Crystal record: SbSe2F (Amm2)

SbSe2F was built from NbO2F (Amm2) by replacing O by Se, then replacing Nb by Sb.

How was it computed?
We optimised the atoms and lattice with plane-wave PBEsol in GPAW, keeping the symmetry.

Computing times, on virtual CPUs of a shared server
Method | k-points | One run
PBEsol (GPAW) | 9×5×5 | 2.5 min on 4 CPUs
revTPSS (VASP) | 9×5×5 | not given
One run is the wall time to compute the 8-atom cell from scratch, at fixed geometry with those k-points, plus any analysis of its bands, orbitals and charges, which differs between methods.

The cell's proportions changed by 26% as it relaxed. A machine-learned potential finds that this structure, once disturbed, distorts and gains at least 279 meV per atom. The density of states is a broadened average over interpolated bands, and can be 20% or more from the value at the Fermi level itself.

Where are the atoms?
The crystal is orthorhombic (Amm2). Its primitive cell in fractional coordinates:
a, b, c = 4.327, 8.002, 8.002 Å; α, β, γ = 74.06°, 90°, 90°
Se 0.5 0.0314 0.0314
Se 0 0.7132 0.7132
Se 0 0.8006 0.2512
Se 0 0.2512 0.8006
F 0.5 0.473 0.473
F 0 0.3387 0.3387
Sb 0 0.4875 0.4875
Sb 0 0.9045 0.9045

What does the calculation predict?
Formation energy (eV/atom): PBEsol gives −0.457
Volume per atom (Å³): PBEsol gives 33.30
Density of states at E_F (states/eV per atom): PBEsol gives 0.45

It has no band gap in PBEsol, and the states at the Fermi level are mainly Se p. Local-orbital PBE in the program SIESTA has no result, as its relaxation didn't settle in 14 steps. The machine-learned potential PET-MAD-S 1.6 has no result, as it relaxes the crystal to another structure.